Relaxed structures: Fe5Ni

Biaxial strain was applied to Fe5Ni in the (11-20) plane. Positive strain is tensile. Indices refer to the conventional cell of the ordered crystal (R-3m). On the cubic axes of the simpler crystal in which Fe and Ni aren't told apart, (11-20) is of the type {110}. The atoms and the rest of the lattice relaxed, so that the only stress is the imposed one.

Fe5Ni (R-3m), -1.6% biaxial strain in the (11-20) plane, spin-polarized, relaxed in PBE (VASP):
{"group": "C2/m", "cell": {"a": 6.621, "b": 3.975, "c": 6.604, "beta": 109.52}, "sites": [["Fe", "2a", 0, 0, 0], ["Fe", "4i", 0.122, 0, 0.3765], ["Fe", "4i", 0.1229, 0.5, 0.8795], ["Ni", "2d", 0, 0.5, 0.5]]}

Fe5Ni (R-3m), -0.8% biaxial strain in the (11-20) plane, spin-polarized, relaxed in PBE (VASP):
{"group": "C2/m", "cell": {"a": 6.675, "b": 3.931, "c": 6.658, "beta": 109.52}, "sites": [["Fe", "2a", 0, 0, 0], ["Fe", "4i", 0.1232, 0, 0.3751], ["Fe", "4i", 0.1241, 0.5, 0.8781], ["Ni", "2d", 0, 0.5, 0.5]]}

Fe5Ni (R-3m), +0.8% biaxial strain in the (11-20) plane, spin-polarized, relaxed in PBE (VASP):
{"group": "C2/m", "cell": {"a": 6.782, "b": 3.835, "c": 6.765, "beta": 109.52}, "sites": [["Fe", "2a", 0, 0, 0], ["Fe", "4i", 0.1259, 0, 0.3719], ["Fe", "4i", 0.1272, 0.5, 0.8752], ["Ni", "2d", 0, 0.5, 0.5]]}

Fe5Ni (R-3m), +1.6% biaxial strain in the (11-20) plane, spin-polarized, relaxed in PBE (VASP):
{"group": "C2/m", "cell": {"a": 6.836, "b": 3.78, "c": 6.819, "beta": 109.52}, "sites": [["Fe", "2a", 0, 0, 0], ["Fe", "4i", 0.1274, 0, 0.3701], ["Fe", "4i", 0.1291, 0.5, 0.8734], ["Ni", "2d", 0, 0.5, 0.5]]}

Fe5Ni (R-3m), +1.6% biaxial strain in the (11-20) plane, other dimensions held, spin-polarized, relaxed in PBE (VASP):
{"group": "C2/m", "cell": {"a": 6.836, "b": 3.885, "c": 6.819, "beta": 109.52}, "sites": [["Fe", "2a", 0, 0, 0], ["Fe", "4i", 0.1254, 0, 0.3721], ["Fe", "4i", 0.1268, 0.5, 0.8756], ["Ni", "2d", 0, 0.5, 0.5]]}
